Relaxed structures: HfSi

The crystal structure of HfSi was changed from Pnma to wurtzite, Amm2, zinc blende or Pmm2. The composition was held, and the atoms and the lattice relaxed within each structure's symmetry.

HfSi (P63/mmc), relaxed in PBE (VASP):
{"group": "P6_3/mmc", "cell": {"a": 4.592, "c": 5.247}, "sites": [["Hf", "2d", "1/3", "2/3", 0.75], ["Si", "2c", "1/3", "2/3", 0.25]]}

HfSi (F-43m), unstable to distortion according to a learned potential, relaxed in PBE (VASP):
{"group": "F-43m", "cell": {"a": 6.054}, "sites": [["Hf", "4a", 0, 0, 0], ["Si", "4d", 0.25, 0.25, 0.75]]}

HfSi (Cmcm), unstable to distortion according to a learned potential, relaxed in PBE (VASP):
{"group": "Cmcm", "cell": {"a": 3.894, "b": 4.8, "c": 7.577}, "sites": [["Hf", "4c", 0, 0.0279, 0.25], ["Si", "4b", 0, 0.5, 0]]}
